Crystal record: HfNbSi2 (P4/mmm)

This crystal was built from HfNbC2 (P4/mmm; itself made from HfZrC2 by substitution) by replacing C by Si.

How was it computed?
Our DFT code relaxed the cell in PBEsol, with our DFT code's soft PAW datasets, plane waves to 420 eV, Gaussian smearing of 0.1 eV. A copy was also relaxed with optB86b-vdW (VASP).

Computing times, on virtual CPUs of a shared Intel Xeon (Granite Rapids) server
Method | k-points | One run
PBEsol (our DFT code) | 11×11×8 | 30 s on 1 CPU
optB86b-vdW (VASP) | 11×11×8 | not given
One run is the wall time to compute the 4-atom cell from scratch, at fixed geometry with those k-points, plus any analysis of its bands, orbitals and charges, which differs between methods.

The plasma energy is the unscreened one, from the bands' slopes on the Fermi surface, which was sampled on a fine grid of its own, and not on the k-mesh. It is not the plasmon's energy, which is shifted by transitions between bands. Among metals that have been measured, Drude fits to optical data mostly come within 10% of such values for simple and noble metals. They are up to about 40% lower for transition metals and their compounds, and lower still for strongly correlated ones. The mean over directions is a root mean square. Spin-orbit coupling can matter with Hf: in tests on metals with 5d elements, it lowered the plasma energy by 5% typically and 17% at most. The resistivity is only the part that phonons cause in a perfect, ordered crystal, by the Boltzmann equation with harmonic phonons and no thermal expansion. In tests, half of 39 compounds measured 1.2 to 2 times PBEsol's, in part from their defects. A third measured more, carbides often several times as much, and a few somewhat less. Spin-orbit coupling is left out, and can matter with Hf: in tests with Ta, W, Re, Ir and Pt, leaving it out put the resistivity 4 to 36% low. With a mean free path under about 3 nm a real metal's resistivity begins to saturate. That is left out, and may be why PBEsol puts titanium's and vanadium's about 25% high. The mean over directions is the inverse of the mean conductivity, and is near a polycrystal's value.

Where are the atoms?
data_HfNbSi2
_symmetry_space_group_name_H-M 'P4/mmm'
_symmetry_Int_Tables_number 123
_cell_length_a 3.673
_cell_length_b 3.673
_cell_length_c 5.19
_cell_angle_alpha 90
_cell_angle_beta 90
_cell_angle_gamma 90
loop_
_atom_site_label
_atom_site_fract_x
_atom_site_fract_y
_atom_site_fract_z
Si1 0 0 0.5
Si2 0.5 0.5 0
Nb1 0.5 0.5 0.5
Hf1 0 0 0

What does the calculation predict?
Formation energy (eV/atom): PBEsol gives −0.411, optB86b-vdW gives −0.372
Volume per atom (Å³): PBEsol gives 17.51, optB86b-vdW gives 17.92
Resistivity from phonons at 300 K (mean over directions), in μΩ cm: PBEsol gives 56.1
Drude plasma energy (mean over directions), in eV: PBEsol gives 4.41

It has no band gap in PBEsol, and the states at the Fermi level are mainly Nb d and Hf d.

What is known of its stability?
At 0 K, PBEsol finds no imaginary vibration in a supercell of 72 atoms.